Ag2MnO3 (Cmc21)

The starting structure is that of Na2CoO3 (Cmc21), with Co replaced by Mn, and Na replaced by Ag.

Method
VASP relaxed the atoms and the lattice in PBE+U, with PBE PAW potentials (O, Mn_pv, Ag), a 520 eV cutoff, Gaussian smearing of 0.05 eV, U = 3.9 eV on Mn d and 4×4×4 k-points along the computed cell's own vectors. r2SCAN was run once at that geometry, with no U, from the same starting spins. The spins are collinear and spin–orbit coupling is left out, so no moment has an orbital part. An atom's moment is the part within a sphere round it, so the atoms' moments needn't add up to the cell's. In a test, such moments on V to Ni lay typically 0.2 to 0.4 μB from measured ordered moments. In a test, a search of spin orders like the one below ended with antiparallel spins for three in four known antiferromagnets, and with parallel ones for seven in eight ferromagnets.

Computing times, on virtual CPUs of a shared Intel Xeon server
Method | k-points | Work | Runs | Total CPU time
PBE+U (VASP) | 4×4×4 | 1 cell of 12 atoms, relaxed | 13 | 4.4 h
r2SCAN (VASP) | 4×4×4 | 1 cell of 12 atoms, fixed geometry | 1 | 25 min
A total includes any relaxation, mostly from another method's geometry, and further runs for band edges, spin states, other properties or references, whose cells and meshes can differ.

In a metal, r2SCAN tends to overstate moments. The PBE+U formation energy is against the pure elements, each relaxed by the same method but with no U on Mn. It includes the fitted corrections of Wang et al. (2021) that the Materials Project uses: −0.687 eV for each O and −1.668 eV for each Mn. In a test on known compounds, such values lay typically 0.05 eV per atom from measured enthalpies, and over 0.18 in one case of ten. It doesn't show whether the crystal is stable against other compounds.

Structure
The crystal is orthorhombic (Cmc21). Its 12-atom cell in JSON:
{"lattice_angstrom": [[5.0596, -3.1106, 0.0], [5.0596, 3.1106, 0.0], [0.0, 0.0, 5.6765]], "species": ["O", "O", "O", "O", "O", "O", "Mn", "Mn", "Ag", "Ag", "Ag", "Ag"], "fractional": [[0.1335, 0.8665, 0.3813], [0.8665, 0.1335, 0.8813], [0.4115, 0.8893, 0.9519], [0.8893, 0.4115, 0.4519], [0.1107, 0.5885, 0.9519], [0.5885, 0.1107, 0.4519], [0.1345, 0.8655, 0.0491], [0.8655, 0.1345, 0.5491], [0.5398, 0.7582, 0.5625], [0.7582, 0.5398, 0.0625], [0.2418, 0.4602, 0.5625], [0.4602, 0.2418, 0.0625]]}

Spin moments in μB, in the same order of atoms:
PBE+U: −0.10 −0.10 −0.15 −0.15 −0.15 −0.15 3.43 3.43 −0.07 −0.07 −0.07 −0.07
r2SCAN: −0.01 −0.01 −0.05 −0.05 −0.05 −0.05 3.00 3.00 −0.02 −0.02 −0.02 −0.02

Results
Net spin moment of the 12-atom cell: PBE+U gives 6.00 μB, r2SCAN gives 6.00 μB
Formation energy: PBE+U gives −0.871 eV/atom
Volume: PBE+U gives 14.89 Å³ per atom

In PBE+U the state given has parallel spins, and no gap or one of under 0.1 eV. Its spins started with sizes of 5 μB on Mn. The crystal was first relaxed from a start with parallel spins, and two other patterns of signs were then tried at that geometry. The first state is the one given. The nearest other had antiparallel spins that cancel, and lay 36 meV per atom of Mn above it. An order that wasn't tried may lie lower. The relaxation kept the symmetry of the atoms and their starting spins. Any distortions of under 0.02 Å were then averaged out.